Relaxed structures: Ti5Mo3

Films of Ti5Mo3 with (110) faces were cut to different thicknesses. Each has the bulk's composition, and bare surfaces. The in-plane lattice was held at the bulk's, and all atoms relaxed.

The (110) surface of Ti5Mo3 (P4/mmm), 4.5 Å film, relaxed in r2SCAN:
16
Lattice="12.5369 0 0 0 4.5569 0 0 0 15.2496" pbc="T T F"
Mo 1.565 0 6.531
Mo 10.972 0 6.531
Ti 4.807 0 6.64
Ti 7.73 0 6.64
Mo 6.268 2.278 6.553
Ti 0 2.278 6.661
Ti 2.979 2.278 6.655
Ti 9.558 2.278 6.655
Ti 0 0 8.589
Ti 2.979 0 8.595
Ti 9.558 0 8.595
Ti 4.807 2.278 8.61
Ti 7.73 2.278 8.61
Mo 6.268 0 8.697
Mo 1.565 2.278 8.718
Mo 10.972 2.278 8.718

The (110) surface of Ti5Mo3 (P4/mmm), 4.5 Å film, relaxed in PBEsol:
16
Lattice="12.4501 0 0 0 4.5 0 0 0 15.2496" pbc="T T F"
Mo 1.556 0 6.563
Ti 4.767 0 6.628
Ti 7.683 0 6.628
Mo 10.894 0 6.563
Ti 0 2.25 6.637
Ti 2.971 2.25 6.644
Mo 6.225 2.25 6.581
Ti 9.48 2.25 6.644
Ti 0 0 8.613
Ti 2.971 0 8.605
Ti 9.48 0 8.605
Ti 4.767 2.25 8.622
Ti 7.683 2.25 8.622
Mo 6.225 0 8.668
Mo 1.556 2.25 8.686
Mo 10.894 2.25 8.686

The (110) surface of Ti5Mo3 (P4/mmm), 6.7 Å film, relaxed in r2SCAN:
24
Lattice="12.5369 0 0 0 4.5569 0 0 0 17.4992" pbc="T T F"
Mo 1.53 0 6.521
Mo 11.007 0 6.521
Mo 6.268 2.278 6.543
Ti 4.813 0 6.614
Ti 7.724 0 6.614
Ti 2.955 2.278 6.588
Ti 9.582 2.278 6.588
Ti 0 2.278 6.651
Ti 0 0 8.75
Ti 2.998 0 8.75
Mo 6.268 0 8.75
Ti 9.539 0 8.75
Mo 1.562 2.278 8.75
Ti 4.806 2.278 8.75
Ti 7.731 2.278 8.75
Mo 10.975 2.278 8.75
Ti 0 2.278 10.848
Ti 4.813 0 10.886
Ti 7.724 0 10.886
Ti 2.955 2.278 10.912
Ti 9.582 2.278 10.912
Mo 1.53 0 10.978
Mo 11.007 0 10.978
Mo 6.268 2.278 10.956

The (110) surface of Ti5Mo3 (P4/mmm), 6.7 Å film, relaxed in PBEsol:
24
Lattice="12.4501 0 0 0 4.5 0 0 0 17.4992" pbc="T T F"
Mo 1.527 0 6.559
Ti 4.776 0 6.612
Ti 7.674 0 6.612
Mo 10.923 0 6.559
Ti 2.942 2.25 6.588
Mo 6.225 2.25 6.583
Ti 9.508 2.25 6.588
Ti 0 2.25 6.651
Ti 0 0 8.75
Ti 3.006 0 8.75
Mo 6.225 0 8.75
Ti 9.444 0 8.75
Mo 1.559 2.25 8.75
Ti 4.751 2.25 8.75
Ti 7.699 2.25 8.75
Mo 10.891 2.25 8.75
Ti 0 2.25 10.848
Mo 1.527 0 10.94
Ti 4.776 0 10.888
Ti 7.674 0 10.888
Mo 10.923 0 10.94
Ti 2.942 2.25 10.911
Mo 6.225 2.25 10.916
Ti 9.508 2.25 10.911

The (110) surface of Ti5Mo3 (P4/mmm), 9.0 Å film, relaxed in r2SCAN:
32
Lattice="12.5369 0 0 0 4.5569 0 0 0 19.7488" pbc="T T F"
Mo 1.541 0 6.538
Mo 10.996 0 6.538
Mo 6.268 2.278 6.542
Ti 4.81 0 6.586
Ti 7.727 0 6.586
Ti 2.944 2.278 6.576
Ti 9.593 2.278 6.576
Ti 0 2.278 6.683
Ti 2.998 0 8.666
Mo 6.268 0 8.749
Ti 9.539 0 8.666
Ti 4.814 2.278 8.659
Ti 7.723 2.278 8.659
Ti 0 0 8.767
Mo 1.601 2.278 8.753
Mo 10.936 2.278 8.753
Mo 1.601 0 10.996
Mo 10.936 0 10.996
Ti 0 2.278 10.982
Mo 6.268 2.278 11
Ti 4.814 0 11.09
Ti 7.723 0 11.09
Ti 2.998 2.278 11.083
Ti 9.539 2.278 11.083
Ti 0 0 13.065
Ti 2.944 0 13.172
Mo 6.268 0 13.207
Ti 9.593 0 13.172
Mo 1.541 2.278 13.211
Ti 4.81 2.278 13.163
Ti 7.727 2.278 13.163
Mo 10.996 2.278 13.211

The (110) surface of Ti5Mo3 (P4/mmm), 9.0 Å film, relaxed in PBEsol:
32
Lattice="12.4501 0 0 0 4.5 0 0 0 19.7488" pbc="T T F"
Mo 1.535 0 6.588
Ti 4.777 0 6.599
Ti 7.673 0 6.599
Mo 10.915 0 6.588
Ti 2.933 2.25 6.589
Mo 6.225 2.25 6.586
Ti 9.517 2.25 6.589
Ti 0 2.25 6.693
Ti 2.998 0 8.686
Ti 9.452 0 8.686
Ti 4.767 2.25 8.68
Ti 7.683 2.25 8.68
Ti 0 0 8.778
Mo 6.225 0 8.756
Mo 1.593 2.25 8.76
Mo 10.857 2.25 8.76
Mo 1.593 0 10.989
Mo 10.857 0 10.989
Ti 0 2.25 10.971
Mo 6.225 2.25 10.992
Ti 4.767 0 11.069
Ti 7.683 0 11.069
Ti 2.998 2.25 11.063
Ti 9.452 2.25 11.063
Ti 0 0 13.055
Ti 4.777 2.25 13.149
Ti 7.673 2.25 13.149
Ti 2.933 0 13.16
Mo 6.225 0 13.163
Ti 9.517 0 13.16
Mo 1.535 2.25 13.161
Mo 10.915 2.25 13.161

The (110) surface of Ti5Mo3 (P4/mmm), 11.2 Å film, relaxed in r2SCAN:
40
Lattice="12.5369 0 0 0 4.5569 0 0 0 21.9985" pbc="T T F"
Mo 1.522 0 6.521
Mo 11.015 0 6.521
Mo 6.268 2.278 6.531
Ti 4.82 0 6.558
Ti 7.717 0 6.558
Ti 0 2.278 6.627
Ti 2.929 2.278 6.575
Ti 9.608 2.278 6.575
Ti 2.992 0 8.622
Ti 9.545 0 8.622
Ti 4.822 2.278 8.646
Ti 7.715 2.278 8.646
Mo 6.268 0 8.721
Mo 1.554 2.278 8.746
Mo 10.983 2.278 8.746
Ti 0 0 8.762
Mo 1.811 0 10.999
Ti 4.792 0 10.999
Ti 7.745 0 10.999
Mo 10.726 0 10.999
Ti 0 2.278 10.999
Ti 2.965 2.278 10.999
Mo 6.268 2.278 10.999
Ti 9.572 2.278 10.999
Ti 0 0 13.237
Mo 6.268 0 13.277
Mo 1.554 2.278 13.252
Mo 10.983 2.278 13.252
Ti 2.992 0 13.376
Ti 9.545 0 13.376
Ti 4.822 2.278 13.352
Ti 7.715 2.278 13.352
Ti 4.82 0 15.441
Ti 7.717 0 15.441
Ti 0 2.278 15.372
Ti 2.929 2.278 15.424
Ti 9.608 2.278 15.424
Mo 1.522 0 15.478
Mo 11.015 0 15.478
Mo 6.268 2.278 15.468

The (110) surface of Ti5Mo3 (P4/mmm), 11.2 Å film, relaxed in PBEsol:
40
Lattice="12.4501 0 0 0 4.5 0 0 0 21.9985" pbc="T T F"
Mo 1.522 0 6.597
Ti 4.783 0 6.588
Ti 7.667 0 6.588
Mo 10.928 0 6.597
Ti 2.923 2.25 6.595
Mo 6.225 2.25 6.583
Ti 9.527 2.25 6.595
Ti 0 2.25 6.671
Ti 2.999 0 8.684
Mo 6.225 0 8.742
Ti 9.451 0 8.684
Ti 4.771 2.25 8.686
Ti 7.68 2.25 8.686
Ti 0 0 8.803
Mo 1.568 2.25 8.765
Mo 10.882 2.25 8.765
Mo 1.689 0 10.999
Ti 4.776 0 10.999
Ti 7.674 0 10.999
Mo 10.761 0 10.999
Ti 0 2.25 10.999
Ti 2.977 2.25 10.999
Mo 6.225 2.25 10.999
Ti 9.473 2.25 10.999
Ti 0 0 13.196
Mo 1.568 2.25 13.234
Mo 10.882 2.25 13.234
Ti 2.999 0 13.314
Mo 6.225 0 13.257
Ti 9.451 0 13.314
Ti 4.771 2.25 13.312
Ti 7.68 2.25 13.312
Ti 0 2.25 15.327
Mo 1.522 0 15.401
Ti 4.783 0 15.41
Ti 7.667 0 15.41
Mo 10.928 0 15.401
Ti 2.923 2.25 15.404
Mo 6.225 2.25 15.416
Ti 9.527 2.25 15.404
